Relaxed structures: Zn4SSeTe2

In Zn4SSeTe2, one Zn atom in 16 (next to 1 S and 3 Te) was replaced by B or Cd. All runs used one cell of 32 atoms, in which the atoms and the lattice relaxed.

Zn4SSeTe2 (P3m1), relaxed in PBE (GPAW):
{"group": "P3m1", "cell": {"a": 4.162, "c": 13.6}, "sites": [["S", "1a", 0, 0, 0.8047], ["Se", "1b", "1/3", "2/3", 0.5737], ["Te", "1a", 0, 0, 0.3211], ["Te", "1c", "2/3", "1/3", 0.0523], ["Zn", "1a", 0, 0, 0.5167], ["Zn", "1a", 0, 0, 0.9776], ["Zn", "1b", "1/3", "2/3", 0.7568], ["Zn", "1c", "2/3", "1/3", 0.2471]]}

Zn4SSeTe2 (P3m1), relaxed in PBEsol (SIESTA):
{"group": "P3m1", "cell": {"a": 4.096, "c": 13.322}, "sites": [["S", "1a", 0, 0, 0.8016], ["Se", "1b", "1/3", "2/3", 0.5746], ["Te", "1a", 0, 0, 0.3226], ["Te", "1c", "2/3", "1/3", 0.051], ["Zn", "1a", 0, 0, 0.5196], ["Zn", "1a", 0, 0, 0.9742], ["Zn", "1b", "1/3", "2/3", 0.7594], ["Zn", "1c", "2/3", "1/3", 0.247]]}

B substituting for Zn (next to 1 S and 3 Te) in Zn4SSeTe2 (P3m1), 1 in 16, spin-polarized, relaxed in PBE (GPAW):
{"group": "P3m1", "cell": {"a": 8.308, "c": 13.428}, "sites": [["B", "1a", 0, 0, 0.0249], ["S", "1a", 0, 0, 0.1684], ["S", "3d", 0.5008, 0.0016, 0.1962], ["Se", "1c", "2/3", "1/3", 0.4288], ["Se", "3d", 0.166, 0.3319, 0.4236], ["Te", "1a", 0, 0, 0.6768], ["Te", "1b", "1/3", "2/3", 0.9474], ["Te", "3d", 0.3053, 0.1526, 0.958], ["Te", "3d", 0.5016, 0.0032, 0.6826], ["Zn", "1a", 0, 0, 0.4782], ["Zn", "1b", "1/3", "2/3", 0.7508], ["Zn", "1c", "2/3", "1/3", 0.2444], ["Zn", "3d", 0.0003, 0.5002, 0.4819], ["Zn", "3d", 0.0006, 0.5003, 0.0231], ["Zn", "3d", 0.1697, 0.3393, 0.2374], ["Zn", "3d", 0.3272, 0.1636, 0.7574]]}

B substituting for Zn (next to 1 S and 3 Te) in Zn4SSeTe2 (P3m1), 1 in 16, spin-polarized, relaxed in PBEsol (SIESTA):
{"group": "P3m1", "cell": {"a": 8.185, "c": 13.096}, "sites": [["B", "1a", 0, 0, 0.0241], ["S", "1a", 0, 0, 0.1729], ["S", "3d", 0.5009, 0.0018, 0.2011], ["Se", "1c", "2/3", "1/3", 0.4285], ["Se", "3d", 0.1657, 0.3314, 0.4219], ["Te", "1a", 0, 0, 0.6764], ["Te", "1b", "1/3", "2/3", 0.95], ["Te", "3d", 0.3106, 0.1553, 0.9593], ["Te", "3d", 0.5016, 0.0031, 0.681], ["Zn", "1a", 0, 0, 0.4764], ["Zn", "1b", "1/3", "2/3", 0.7518], ["Zn", "1c", "2/3", "1/3", 0.2412], ["Zn", "3d", 0.0008, 0.5004, 0.4785], ["Zn", "3d", 0.1671, 0.3343, 0.2323], ["Zn", "3d", 0.3277, 0.1639, 0.7582], ["Zn", "3d", 0.5, 0.0001, 0.0274]]}

Cd substituting for Zn (next to 1 S and 3 Te) in Zn4SSeTe2 (P3m1), 1 in 16, relaxed in PBE (GPAW):
{"group": "P3m1", "cell": {"a": 8.363, "c": 13.675}, "sites": [["Cd", "1a", 0, 0, 0.0231], ["S", "1a", 0, 0, 0.2076], ["S", "3d", 0.0003, 0.5002, 0.1952], ["Se", "1c", "2/3", "1/3", 0.4262], ["Se", "3d", 0.1672, 0.3344, 0.4277], ["Te", "1a", 0, 0, 0.6787], ["Te", "1b", "1/3", "2/3", 0.9478], ["Te", "3d", 0.0013, 0.5007, 0.6777], ["Te", "3d", 0.347, 0.1735, 0.9432], ["Zn", "1a", 0, 0, 0.4833], ["Zn", "1b", "1/3", "2/3", 0.7531], ["Zn", "1c", "2/3", "1/3", 0.2436], ["Zn", "3d", 0.0001, 0.5001, 0.4833], ["Zn", "3d", 0.001, 0.5005, 0.0228], ["Zn", "3d", 0.1675, 0.3351, 0.2458], ["Zn", "3d", 0.3349, 0.1675, 0.7498]]}

Cd substituting for Zn (next to 1 S and 3 Te) in Zn4SSeTe2 (P3m1), 1 in 16, relaxed in PBEsol (SIESTA):
{"group": "P3m1", "cell": {"a": 8.223, "c": 13.4}, "sites": [["Cd", "1a", 0, 0, 0.0277], ["S", "1a", 0, 0, 0.2123], ["S", "3d", 0.0004, 0.5002, 0.1979], ["Se", "1c", "2/3", "1/3", 0.4252], ["Se", "3d", 0.1674, 0.3348, 0.427], ["Te", "1a", 0, 0, 0.6765], ["Te", "1b", "1/3", "2/3", 0.9489], ["Te", "3d", 0.0014, 0.5007, 0.6764], ["Te", "3d", 0.3462, 0.1731, 0.9441], ["Zn", "1a", 0, 0, 0.4796], ["Zn", "1b", "1/3", "2/3", 0.7534], ["Zn", "1c", "2/3", "1/3", 0.2409], ["Zn", "3d", 0.0011, 0.5005, 0.0256], ["Zn", "3d", 0.168, 0.3359, 0.2436], ["Zn", "3d", 0.3342, 0.1671, 0.7498], ["Zn", "3d", 0.5001, 0.0002, 0.4807]]}
